TiMoN2 (C2/m)

The starting structure is that of MoN (P6_3mc), with half of the Mo replaced by Ti in one ordered arrangement.

How was it computed?
The DFT code relaxed the cell in PBEsol, with the DFT code's soft PAW datasets, plane waves to 420 eV, Gaussian smearing of 0.1 eV. A copy was also relaxed with the machine-learned potential PET-MAD-S 1.6 and r2SCAN.

Computing times, on virtual CPUs of a shared Intel Xeon (Granite Rapids) server
Method | k-points | One run
PBEsol | 7×7×6 | 2.8 min on 1 CPU
r2SCAN | 7×7×6 | 2.2 min on 2 CPUs
PET-MAD-S 1.6 | n/a | under 1 s on 1 CPU
One run is the wall time to compute the 16-atom cell from scratch, at fixed geometry with those k-points, plus any analysis of its bands, orbitals and charges, which differs between methods.

The density of states is a broadened average over interpolated bands, and can be 20% or more from the value at the Fermi level itself. The k-mesh alone can make changes of about 3% in the density of states, so its trend here is hardly resolved.

What does the calculation predict?
Property | Method and value
Formation energy (eV/atom) | PBEsol gives −1.170, PET-MAD-S 1.6 gives −1.154, r2SCAN gives −1.117
Volume per atom (Å³) | PBEsol gives 9.60, PET-MAD-S 1.6 gives 9.92, r2SCAN gives 9.80
Bulk modulus (GPa) | PBEsol gives 335, PET-MAD-S 1.6 gives 266
Density of states within 0.4 eV of E_F (states/eV per atom) | PBEsol gives 0.36, r2SCAN gives 0.36
Shear modulus (GPa) | PBEsol gives 220, PET-MAD-S 1.6 gives 163
Highest phonon at Γ (cm⁻¹) | PBEsol gives 642, PET-MAD-S 1.6 gives 555

It has no band gap in PBEsol, and the states at the Fermi level are mainly Mo d and Ti d.

What is known of its stability?
At 0 K, PBEsol finds no imaginary vibration at the zone centre, though PET-MAD-S 1.6 finds it unstable, with imaginary vibration at the zone centre (down to 215i cm⁻¹).

Where are the atoms?
Monoclinic, C2/m (No. 12), with a = 9.812 Å, b = 5.657 Å, c = 5.537 Å, β = 90.0°
N 8j (0.083, 0.248, 0.247), 4i (0.167, 0, 0.757), 4i (0.332, 0, 0.245)
Ti 4e (1/4, 1/4, 0), 2a (0, 0, 0), 2c (0, 0, 1/2)
Mo 2d (0, 1/2, 1/2), 4f (1/4, 1/4, 1/2), 2b (0, 1/2, 0)